Relaxed structures: Y3PdNiCuSi3

Biaxial strain was applied to Y3PdNiCuSi3 in the (0001) plane. Positive strain is tensile. The atoms and the rest of the lattice relaxed, so that the only stress is the imposed one.

Y3PdNiCuSi3 (P-6), relaxed in r2SCAN+rVV10:
{"group": "P-6", "cell": {"a": 6.912, "c": 3.804}, "sites": [["Cu", "1f", "2/3", "1/3", 0.5], ["Ni", "1a", 0, 0, 0], ["Pd", "1d", "1/3", "2/3", 0.5], ["Si", "3k", 0.2287, 0.2287, 0.5], ["Y", "3j", 0.4077, 0.0025, 0]]}

Y3PdNiCuSi3 (P-6), relaxed in HISS:
{"group": "P-6", "cell": {"a": 6.947, "c": 3.783}, "sites": [["Cu", "1f", "2/3", "1/3", 0.5], ["Ni", "1a", 0, 0, 0], ["Pd", "1d", "1/3", "2/3", 0.5], ["Si", "3k", 0.0002, 0.7727, 0.5], ["Y", "3j", 0.4051, 0.0013, 0]]}

Y3PdNiCuSi3 (P-6), relaxed in HSE06:
{"group": "P-6", "cell": {"a": 6.955, "c": 3.793}, "sites": [["Cu", "1f", "2/3", "1/3", 0.5], ["Ni", "1a", 0, 0, 0], ["Pd", "1d", "1/3", "2/3", 0.5], ["Si", "3k", 0.0003, 0.7712, 0.5], ["Y", "3j", 0.4053, 0.0013, 0]]}

Y3PdNiCuSi3 (P-6), -2.4% biaxial strain in the (0001) plane, relaxed in r2SCAN:
{"group": "P-6", "cell": {"a": 6.77, "c": 3.901}, "sites": [["Cu", "1f", "2/3", "1/3", 0.5], ["Ni", "1a", 0, 0, 0], ["Pd", "1d", "1/3", "2/3", 0.5], ["Si", "3k", 0.2313, 0.2301, 0.5], ["Y", "3j", 0.41, 0.0028, 0]]}

Y3PdNiCuSi3 (P-6), -2.4% biaxial strain in the (0001) plane, relaxed in PBEsol:
{"group": "P-6", "cell": {"a": 6.702, "c": 3.884}, "sites": [["Cu", "1f", "2/3", "1/3", 0.5], ["Ni", "1a", 0, 0, 0], ["Pd", "1d", "1/3", "2/3", 0.5], ["Si", "3k", 0.2339, 0.2325, 0.5], ["Y", "3j", 0.4104, 0.0027, 0]]}

Y3PdNiCuSi3 (P-6), -2.4% biaxial strain in the (0001) plane, relaxed in r2SCAN+rVV10:
{"group": "P-6", "cell": {"a": 6.746, "c": 3.893}, "sites": [["Cu", "1f", "2/3", "1/3", 0.5], ["Ni", "1a", 0, 0, 0], ["Pd", "1d", "1/3", "2/3", 0.5], ["Si", "3k", 0.2318, 0.2305, 0.5], ["Y", "3j", 0.4104, 0.0028, 0]]}

Y3PdNiCuSi3 (P-6), -2.4% biaxial strain in the (0001) plane, relaxed in HISS:
{"group": "P-6", "cell": {"a": 6.781, "c": 3.869}, "sites": [["Cu", "1f", "2/3", "1/3", 0.5], ["Ni", "1a", 0, 0, 0], ["Pd", "1d", "1/3", "2/3", 0.5], ["Si", "3k", 0.2301, 0.2294, 0.5], ["Y", "3j", 0.4085, 0.0018, 0]]}

Y3PdNiCuSi3 (P-6), -2.4% biaxial strain in the (0001) plane, relaxed in HSE06:
{"group": "P-6", "cell": {"a": 6.789, "c": 3.881}, "sites": [["Cu", "1f", "2/3", "1/3", 0.5], ["Ni", "1a", 0, 0, 0], ["Pd", "1d", "1/3", "2/3", 0.5], ["Si", "3k", 0.2314, 0.2308, 0.5], ["Y", "3j", 0.4086, 0.0018, 0]]}

Y3PdNiCuSi3 (P-6), -1.2% biaxial strain in the (0001) plane, relaxed in r2SCAN:
{"group": "P-6", "cell": {"a": 6.854, "c": 3.858}, "sites": [["Cu", "1f", "2/3", "1/3", 0.5], ["Ni", "1a", 0, 0, 0], ["Pd", "1d", "1/3", "2/3", 0.5], ["Si", "3k", 0.2296, 0.2292, 0.5], ["Y", "3j", 0.4088, 0.0027, 0]]}

Y3PdNiCuSi3 (P-6), -1.2% biaxial strain in the (0001) plane, relaxed in PBEsol:
{"group": "P-6", "cell": {"a": 6.784, "c": 3.838}, "sites": [["Cu", "1f", "2/3", "1/3", 0.5], ["Ni", "1a", 0, 0, 0], ["Pd", "1d", "1/3", "2/3", 0.5], ["Si", "3k", 0.2326, 0.2319, 0.5], ["Y", "3j", 0.4091, 0.0027, 0]]}

Y3PdNiCuSi3 (P-6), -1.2% biaxial strain in the (0001) plane, relaxed in r2SCAN+rVV10:
{"group": "P-6", "cell": {"a": 6.829, "c": 3.849}, "sites": [["Cu", "1f", "2/3", "1/3", 0.5], ["Ni", "1a", 0, 0, 0], ["Pd", "1d", "1/3", "2/3", 0.5], ["Si", "3k", 0.2303, 0.2296, 0.5], ["Y", "3j", 0.4092, 0.0027, 0]]}

Y3PdNiCuSi3 (P-6), -1.2% biaxial strain in the (0001) plane, relaxed in HISS:
{"group": "P-6", "cell": {"a": 6.864, "c": 3.827}, "sites": [["Cu", "1f", "2/3", "1/3", 0.5], ["Ni", "1a", 0, 0, 0], ["Pd", "1d", "1/3", "2/3", 0.5], ["Si", "3k", 0.2287, 0.2285, 0.5], ["Y", "3j", 0.407, 0.0016, 0]]}

Y3PdNiCuSi3 (P-6), -1.2% biaxial strain in the (0001) plane, relaxed in HSE06:
{"group": "P-6", "cell": {"a": 6.872, "c": 3.838}, "sites": [["Cu", "1f", "2/3", "1/3", 0.5], ["Ni", "1a", 0, 0, 0], ["Pd", "1d", "1/3", "2/3", 0.5], ["Si", "3k", 0.23, 0.2299, 0.5], ["Y", "3j", 0.4071, 0.0016, 0]]}

Y3PdNiCuSi3 (P-6), +1.2% biaxial strain in the (0001) plane, relaxed in r2SCAN:
{"group": "P-6", "cell": {"a": 7.02, "c": 3.772}, "sites": [["Cu", "1f", "2/3", "1/3", 0.5], ["Ni", "1a", 0, 0, 0], ["Pd", "1d", "1/3", "2/3", 0.5], ["Si", "3k", 0.0006, 0.7736, 0.5], ["Y", "3j", 0.4058, 0.0023, 0]]}

Y3PdNiCuSi3 (P-6), +1.2% biaxial strain in the (0001) plane, relaxed in PBEsol:
{"group": "P-6", "cell": {"a": 6.949, "c": 3.748}, "sites": [["Cu", "1f", "2/3", "1/3", 0.5], ["Ni", "1a", 0, 0, 0], ["Pd", "1d", "1/3", "2/3", 0.5], ["Si", "3k", 0.0005, 0.7699, 0.5], ["Y", "3j", 0.4059, 0.0024, 0]]}

Y3PdNiCuSi3 (P-6), +1.2% biaxial strain in the (0001) plane, relaxed in r2SCAN+rVV10:
{"group": "P-6", "cell": {"a": 6.995, "c": 3.763}, "sites": [["Cu", "1f", "2/3", "1/3", 0.5], ["Ni", "1a", 0, 0, 0], ["Pd", "1d", "1/3", "2/3", 0.5], ["Si", "3k", 0.0005, 0.7727, 0.5], ["Y", "3j", 0.4062, 0.0024, 0]]}

Y3PdNiCuSi3 (P-6), +1.2% biaxial strain in the (0001) plane, relaxed in HISS:
{"group": "P-6", "cell": {"a": 7.031, "c": 3.746}, "sites": [["Cu", "1f", "2/3", "1/3", 0.5], ["Ni", "1a", 0, 0, 0], ["Pd", "1d", "1/3", "2/3", 0.5], ["Si", "3k", 0.0005, 0.774, 0.5], ["Y", "3j", 0.4034, 0.0011, 0]]}

Y3PdNiCuSi3 (P-6), +1.2% biaxial strain in the (0001) plane, relaxed in HSE06:
{"group": "P-6", "cell": {"a": 7.039, "c": 3.756}, "sites": [["Cu", "1f", "2/3", "1/3", 0.5], ["Ni", "1a", 0, 0, 0], ["Pd", "1d", "1/3", "2/3", 0.5], ["Si", "3k", 0.0005, 0.7725, 0.5], ["Y", "3j", 0.4036, 0.001, 0]]}

Y3PdNiCuSi3 (P-6), +2.4% biaxial strain in the (0001) plane, relaxed in r2SCAN:
{"group": "P-6", "cell": {"a": 7.103, "c": 3.735}, "sites": [["Cu", "1f", "2/3", "1/3", 0.5], ["Ni", "1a", 0, 0, 0], ["Pd", "1d", "1/3", "2/3", 0.5], ["Si", "3k", 0.0009, 0.7752, 0.5], ["Y", "3j", 0.4043, 0.0021, 0]]}

Y3PdNiCuSi3 (P-6), +2.4% biaxial strain in the (0001) plane, relaxed in PBEsol:
{"group": "P-6", "cell": {"a": 7.032, "c": 3.709}, "sites": [["Cu", "1f", "2/3", "1/3", 0.5], ["Ni", "1a", 0, 0, 0], ["Pd", "1d", "1/3", "2/3", 0.5], ["Si", "3k", 0.0009, 0.771, 0.5], ["Y", "3j", 0.4043, 0.0023, 0]]}

Y3PdNiCuSi3 (P-6), +2.4% biaxial strain in the (0001) plane, relaxed in r2SCAN+rVV10:
{"group": "P-6", "cell": {"a": 7.078, "c": 3.726}, "sites": [["Cu", "1f", "2/3", "1/3", 0.5], ["Ni", "1a", 0, 0, 0], ["Pd", "1d", "1/3", "2/3", 0.5], ["Si", "3k", 0.0008, 0.7742, 0.5], ["Y", "3j", 0.4048, 0.0022, 0]]}

Y3PdNiCuSi3 (P-6), +2.4% biaxial strain in the (0001) plane, relaxed in HISS:
{"group": "P-6", "cell": {"a": 7.114, "c": 3.714}, "sites": [["Cu", "1f", "2/3", "1/3", 0.5], ["Ni", "1a", 0, 0, 0], ["Pd", "1d", "1/3", "2/3", 0.5], ["Si", "3k", 0.0006, 0.7754, 0.5], ["Y", "3j", 0.4017, 0.0008, 0]]}

Y3PdNiCuSi3 (P-6), +2.4% biaxial strain in the (0001) plane, relaxed in HSE06:
{"group": "P-6", "cell": {"a": 7.123, "c": 3.722}, "sites": [["Cu", "1f", "2/3", "1/3", 0.5], ["Ni", "1a", 0, 0, 0], ["Pd", "1d", "1/3", "2/3", 0.5], ["Si", "3k", 0.0006, 0.7737, 0.5], ["Y", "3j", 0.4018, 0.0007, 0]]}

Y3PdNiCuSi3 (P-6), +2.4% biaxial strain in the (0001) plane, other dimensions held, relaxed in r2SCAN:
{"group": "P-6", "cell": {"a": 7.103, "c": 3.813}, "sites": [["Cu", "1f", "2/3", "1/3", 0.5], ["Ni", "1a", 0, 0, 0], ["Pd", "1d", "1/3", "2/3", 0.5], ["Si", "3k", 0.001, 0.7752, 0.5], ["Y", "3j", 0.4044, 0.0018, 0]]}

Y3PdNiCuSi3 (P-6), +2.4% biaxial strain in the (0001) plane, other dimensions held, relaxed in PBEsol:
{"group": "P-6", "cell": {"a": 7.032, "c": 3.792}, "sites": [["Cu", "1f", "2/3", "1/3", 0.5], ["Ni", "1a", 0, 0, 0], ["Pd", "1d", "1/3", "2/3", 0.5], ["Si", "3k", 0.0009, 0.7712, 0.5], ["Y", "3j", 0.4047, 0.0019, 0]]}

Y3PdNiCuSi3 (P-6), +2.4% biaxial strain in the (0001) plane, other dimensions held, relaxed in r2SCAN+rVV10:
{"group": "P-6", "cell": {"a": 7.078, "c": 3.804}, "sites": [["Cu", "1f", "2/3", "1/3", 0.5], ["Ni", "1a", 0, 0, 0], ["Pd", "1d", "1/3", "2/3", 0.5], ["Si", "3k", 0.0008, 0.7741, 0.5], ["Y", "3j", 0.4049, 0.0019, 0]]}

Y3PdNiCuSi3 (P-6), +2.4% biaxial strain in the (0001) plane, other dimensions held, relaxed in HISS:
{"group": "P-6", "cell": {"a": 7.114, "c": 3.783}, "sites": [["Cu", "1f", "2/3", "1/3", 0.5], ["Ni", "1a", 0, 0, 0], ["Pd", "1d", "1/3", "2/3", 0.5], ["Si", "3k", 0.0006, 0.7756, 0.5], ["Y", "3j", 0.4018, 0.0004, 0]]}

Y3PdNiCuSi3 (P-6), +2.4% biaxial strain in the (0001) plane, other dimensions held, relaxed in HSE06:
{"group": "P-6", "cell": {"a": 7.123, "c": 3.793}, "sites": [["Cu", "1f", "2/3", "1/3", 0.5], ["Ni", "1a", 0, 0, 0], ["Pd", "1d", "1/3", "2/3", 0.5], ["Si", "3k", 0.0007, 0.7739, 0.5], ["Y", "3j", 0.4019, 0.0004, 0]]}
